Relaxed structures: Ir3PtGe4

In Ir3PtGe4, one Ir atom in 12 (site 1 of 3) was replaced by Cu or Ru. All runs used one cell of 32 atoms, in which the atoms and the lattice relaxed.

Ir3PtGe4 (Pm), relaxed in r2SCAN (our DFT code):
{"group": "Pm", "cell": {"a": 5.574, "b": 3.594, "c": 6.297, "beta": 90.31}, "sites": [["Ge", "1a", 0.1789, 0, 0.6303], ["Ge", "1a", 0.6941, 0, 0.2797], ["Ge", "1b", 0.3016, 0.5, 0.1196], ["Ge", "1b", 0.8116, 0.5, 0.7851], ["Ir", "1a", 0.4971, 0, 0.9129], ["Ir", "1a", 0.9975, 0, 0.9993], ["Ir", "1b", 0.001, 0.5, 0.4084], ["Pt", "1b", 0.4997, 0.5, 0.4998]]}

Ir3PtGe4 (Pm), relaxed in GAM (VASP):
{"group": "Pm", "cell": {"a": 5.668, "b": 3.472, "c": 6.435, "beta": 90.31}, "sites": [["Ge", "1a", 0.1701, 0, 0.6387], ["Ge", "1a", 0.6836, 0, 0.2697], ["Ge", "1b", 0.3133, 0.5, 0.1297], ["Ge", "1b", 0.821, 0.5, 0.7765], ["Ir", "1a", 0.0035, 0, 0.0063], ["Ir", "1a", 0.5029, 0, 0.9045], ["Ir", "1b", 0.9941, 0.5, 0.4012], ["Pt", "1b", 0.493, 0.5, 0.5086]]}

Ir3PtGe4 (Pm), relaxed in HSE06 (our DFT code):
{"group": "Pm", "cell": {"a": 5.588, "b": 3.531, "c": 6.306, "beta": 90.29}, "sites": [["Ge", "1a", 0.1764, 0, 0.6329], ["Ge", "1a", 0.6908, 0, 0.2762], ["Ge", "1b", 0.3045, 0.5, 0.1228], ["Ge", "1b", 0.8149, 0.5, 0.7824], ["Ir", "1a", 0.4965, 0, 0.9113], ["Ir", "1a", 0.9969, 0, 0.0005], ["Ir", "1b", 0.0012, 0.5, 0.4065], ["Pt", "1b", 0.5002, 0.5, 0.5027]]}

Cu substituting for Ir (site 1 of 3) in Ir3PtGe4 (Pm), 1 in 12, relaxed in r2SCAN (our DFT code):
32
Lattice="-5.525 0 -6.2827 5.5691 0 -6.2672 5.547 -7.2176 0.0078" pbc="T T T"
Cu 0.064 0 -12.466
Ge 1.74 -1.831 -11.791
Ge 3.898 -3.627 -10.788
Ir 5.585 -5.493 -10.015
Ir 0.038 -1.724 -10.022
Pt 2.808 -5.401 -9.385
Pt 2.797 -1.831 -9.41
Ge 0.996 -3.592 -8.632
Ge 1.047 0 -8.569
Ge 4.542 -5.415 -7.599
Ge -1.005 -1.803 -7.607
Ge 4.491 -1.822 -7.617
Ir 2.764 -3.609 -6.844
Ir -2.848 0 -6.828
Ir 2.889 0 -6.839
Ir -0.002 -3.644 -6.279
Ir 5.545 -3.574 -6.272
Ir 0.016 0 -6.256
Ge 1.718 -5.386 -5.516
Ge 7.253 -5.408 -5.518
Ge 1.706 -1.809 -5.526
Ge 3.876 -3.59 -4.513
Ge -1.723 0 -4.523
Ge 3.837 0 -4.507
Ir 5.56 -5.454 -3.688
Ir 0.013 -1.764 -3.696
Pt 2.775 -5.387 -3.135
Pt 2.786 -1.816 -3.11
Ge 0.974 -3.626 -2.357
Ge 1.066 0 -2.358
Ge 4.469 -5.395 -1.342
Ir 2.742 -3.608 -0.57

Cu substituting for Ir (site 1 of 3) in Ir3PtGe4 (Pm), 1 in 12, relaxed in PBEsol (our DFT code):
32
Lattice="-5.5029 0 -6.2363 5.5462 0 -6.2203 5.5245 -7.2093 0.008" pbc="T T T"
Cu 0.076 0 -12.355
Ge 1.742 -1.827 -11.709
Ge 3.872 -3.621 -10.697
Ir 5.546 -5.491 -9.955
Ir 0.021 -1.719 -9.963
Pt 2.779 -5.394 -9.302
Pt 2.771 -1.825 -9.319
Ge 0.986 -3.584 -8.576
Ge 1.039 0 -8.511
Ge 4.523 -5.412 -7.536
Ge -1.001 -1.797 -7.544
Ge 4.491 -1.815 -7.549
Ir 2.771 -3.608 -6.811
Ir -2.821 0 -6.797
Ir 2.885 0 -6.807
Ir 0.015 -3.632 -6.218
Ir 5.54 -3.577 -6.21
Ir 0.027 0 -6.195
Ge 1.72 -5.383 -5.48
Ge 7.233 -5.402 -5.486
Ge 1.709 -1.807 -5.494
Ge 3.85 -3.588 -4.469
Ge -1.724 0 -4.48
Ge 3.806 0 -4.47
Ir 5.523 -5.439 -3.679
Ir -0.002 -1.771 -3.687
Pt 2.749 -5.385 -3.091
Pt 2.757 -1.816 -3.073
Ge 0.965 -3.625 -2.348
Ge 1.044 0 -2.349
Ge 4.47 -5.394 -1.321
Ir 2.749 -3.602 -0.583

Cu substituting for Ir (site 1 of 3) in Ir3PtGe4 (Pm), 1 in 12, relaxed in GAM (VASP):
32
Lattice="-5.6053 0 -6.3689 5.6581 0 -6.3602 5.6317 -7.0712 0.0043" pbc="T T T"
Cu 0.105 0 -12.579
Ge 1.834 -1.802 -11.916
Ge 3.921 -3.552 -10.985
Ir 5.638 -5.399 -10.211
Ir 0.006 -1.672 -10.215
Pt 2.817 -5.285 -9.479
Pt 2.814 -1.791 -9.486
Ge 0.966 -3.513 -8.726
Ge 1.013 0 -8.656
Ge 4.66 -5.312 -7.757
Ge -0.972 -1.759 -7.762
Ge 4.639 -1.786 -7.761
Ir 2.848 -3.535 -6.983
Ir -2.836 0 -6.97
Ir 2.936 0 -6.996
Ir 0.038 -3.55 -6.33
Ir 5.67 -3.521 -6.326
Ir 0.044 0 -6.31
Ge 1.808 -5.269 -5.551
Ge 7.426 -5.302 -5.564
Ge 1.794 -1.769 -5.568
Ge 3.895 -3.519 -4.62
Ge -1.796 0 -4.629
Ge 3.823 0 -4.62
Ir 5.615 -5.353 -3.794
Ir -0.016 -1.719 -3.798
Pt 2.788 -5.28 -3.122
Pt 2.79 -1.786 -3.114
Ge 0.939 -3.558 -2.362
Ge 1.01 0 -2.327
Ge 4.613 -5.285 -1.397
Ir 2.822 -3.536 -0.619

Cu substituting for Ir (site 1 of 3) in Ir3PtGe4 (Pm), 1 in 12, relaxed in HSE06 (our DFT code):
32
Lattice="-5.5336 0 -6.2718 5.5779 0 -6.2564 5.5557 -7.133 0.0077" pbc="T T T"
Cu 0.073 0 -12.412
Ge 1.757 -1.816 -11.762
Ge 3.895 -3.586 -10.782
Ir 5.59 -5.433 -10.009
Ir 0.034 -1.7 -10.016
Pt 2.81 -5.33 -9.355
Pt 2.8 -1.81 -9.383
Ge 0.984 -3.546 -8.61
Ge 1.036 0 -8.546
Ge 4.558 -5.354 -7.595
Ge -0.998 -1.779 -7.603
Ge 4.507 -1.808 -7.614
Ir 2.769 -3.563 -6.842
Ir -2.843 0 -6.833
Ir 2.894 0 -6.845
Ir 0 -3.596 -6.258
Ir 5.555 -3.537 -6.251
Ir 0.019 0 -6.235
Ge 1.735 -5.318 -5.498
Ge 7.278 -5.346 -5.5
Ge 1.722 -1.787 -5.508
Ge 3.873 -3.547 -4.517
Ge -1.743 0 -4.531
Ge 3.822 0 -4.506
Ir 5.566 -5.398 -3.688
Ir 0.01 -1.735 -3.696
Pt 2.778 -5.323 -3.119
Pt 2.788 -1.803 -3.091
Ge 0.962 -3.587 -2.346
Ge 1.066 0 -2.348
Ge 4.485 -5.325 -1.35
Ir 2.747 -3.57 -0.578

Ru substituting for Ir (site 1 of 3) in Ir3PtGe4 (Pm), 1 in 12, relaxed in r2SCAN (our DFT code):
32
Lattice="-5.5532 0 -6.3104 5.6224 0 -6.3169 5.5878 -7.1321 -0.0032" pbc="T T T"
Ru 0.077 0 -12.6
Ge 1.756 -1.765 -11.863
Ge 3.94 -3.573 -10.871
Ir 5.645 -5.35 -10.039
Ir 0.057 -1.782 -10.036
Pt 2.839 -5.359 -9.476
Pt 2.836 -1.787 -9.484
Ge 1.049 -3.581 -8.646
Ge 1.043 0 -8.635
Ge 4.587 -5.33 -7.673
Ge -1 -1.802 -7.67
Ge 4.558 -1.735 -7.69
Ir 2.816 -3.569 -6.866
Ir -2.74 0 -6.862
Ir 2.815 0 -6.865
Ir 0.019 -3.632 -6.324
Ir 5.607 -3.5 -6.327
Ir 0.034 0 -6.318
Ge 7.292 -5.336 -5.56
Ge 1.704 -1.796 -5.557
Ge 1.721 -5.367 -5.55
Ge 3.905 -3.559 -4.557
Ge -1.677 0 -4.558
Ge 3.912 0 -4.569
Ir 5.607 -5.36 -3.752
Ir 0.019 -1.772 -3.748
Pt 2.802 -5.345 -3.17
Pt 2.805 -1.773 -3.162
Ge 1.014 -3.551 -2.332
Ge 1.003 0 -2.292
Ge 4.524 -5.397 -1.376
Ir 2.781 -3.563 -0.552

Ru substituting for Ir (site 1 of 3) in Ir3PtGe4 (Pm), 1 in 12, relaxed in PBEsol (our DFT code):
32
Lattice="-5.5353 0 -6.2741 5.6002 0 -6.2769 5.5677 -7.1098 -0.0014" pbc="T T T"
Ru 0.089 0 -12.512
Ge 1.756 -1.76 -11.794
Ge 3.908 -3.56 -10.797
Ir 5.604 -5.326 -9.993
Ir 0.036 -1.783 -9.992
Pt 2.808 -5.346 -9.4
Pt 2.805 -1.78 -9.404
Ge 1.041 -3.569 -8.596
Ge 1.03 0 -8.593
Ge 4.572 -5.315 -7.623
Ge -0.995 -1.795 -7.622
Ge 4.549 -1.734 -7.636
Ir 2.823 -3.557 -6.843
Ir -2.719 0 -6.842
Ir 2.818 0 -6.842
Ir 0.035 -3.612 -6.269
Ir 5.603 -3.498 -6.27
Ir 0.046 0 -6.265
Ge 1.724 -5.35 -5.518
Ge 7.275 -5.321 -5.526
Ge 1.708 -1.789 -5.524
Ge 3.876 -3.55 -4.522
Ge -1.684 0 -4.524
Ge 3.889 0 -4.538
Ir 5.568 -5.337 -3.742
Ir 0 -1.773 -3.74
Pt 2.773 -5.33 -3.129
Pt 2.776 -1.764 -3.125
Ge 1.009 -3.541 -2.32
Ge 0.991 0 -2.286
Ge 4.516 -5.376 -1.36
Ir 2.79 -3.553 -0.567

Ru substituting for Ir (site 1 of 3) in Ir3PtGe4 (Pm), 1 in 12, relaxed in GAM (VASP):
32
Lattice="-5.6706 0 -6.4894 5.7361 0 -6.4915 5.7034 -6.8012 -0.001" pbc="T T T"
Ru 0.095 0 -12.931
Ge 1.853 -1.665 -12.105
Ge 3.957 -3.41 -11.252
Ir 5.725 -5.106 -10.354
Ir 0.022 -1.695 -10.353
Pt 2.866 -5.115 -9.684
Pt 2.854 -1.703 -9.686
Ge 1.018 -3.422 -8.821
Ge 1.009 0 -8.803
Ge 4.699 -1.65 -7.982
Ge 4.735 -5.073 -7.943
Ge -0.968 -1.729 -7.942
Ir 2.903 -3.41 -7.115
Ir -2.768 0 -7.117
Ir 2.884 0 -7.111
Ir 0.052 -3.501 -6.448
Ir 5.756 -3.301 -6.449
Ir 0.056 0 -6.449
Ge 1.82 -5.136 -5.615
Ge 7.5 -5.082 -5.638
Ge 1.796 -1.719 -5.637
Ge 3.925 -3.391 -4.762
Ge -1.771 0 -4.763
Ge 3.934 0 -4.785
Ir 5.685 -5.11 -3.906
Ir -0.018 -1.691 -3.905
Pt 2.821 -5.098 -3.195
Pt 2.833 -1.686 -3.193
Ge 0.986 -3.38 -2.33
Ge 0.989 0 -2.3
Ge 4.667 -5.151 -1.492
Ir 2.87 -3.391 -0.624

Ru substituting for Ir (site 1 of 3) in Ir3PtGe4 (Pm), 1 in 12, relaxed in HSE06 (our DFT code):
32
Lattice="-5.577 0 -6.3359 5.6434 0 -6.3397 5.6102 -6.9779 -0.0019" pbc="T T T"
Ru 0.066 0 -12.653
Ge 1.778 -1.714 -11.877
Ge 3.942 -3.5 -10.936
Ir 5.669 -5.248 -10.077
Ir 0.059 -1.73 -10.075
Pt 2.857 -5.242 -9.494
Pt 2.845 -1.751 -9.507
Ge 1.032 -3.509 -8.665
Ge 1.029 0 -8.632
Ge 4.581 -1.685 -7.753
Ge 4.629 -5.202 -7.71
Ge -0.981 -1.776 -7.708
Ir 2.82 -3.498 -6.903
Ir -2.749 0 -6.901
Ir 2.813 0 -6.901
Ir 0.016 -3.596 -6.337
Ir 5.626 -3.382 -6.339
Ir 0.029 0 -6.327
Ge 7.329 -5.213 -5.56
Ge 1.718 -1.765 -5.558
Ge 1.745 -5.264 -5.539
Ge 3.908 -3.477 -4.598
Ge -1.703 0 -4.603
Ge 3.908 0 -4.617
Ir 5.63 -5.254 -3.781
Ir 0.02 -1.723 -3.779
Pt 2.812 -5.227 -3.169
Pt 2.824 -1.735 -3.157
Ge 0.999 -3.469 -2.327
Ge 1.008 0 -2.28
Ge 4.548 -5.293 -1.415
Ir 2.787 -3.48 -0.565
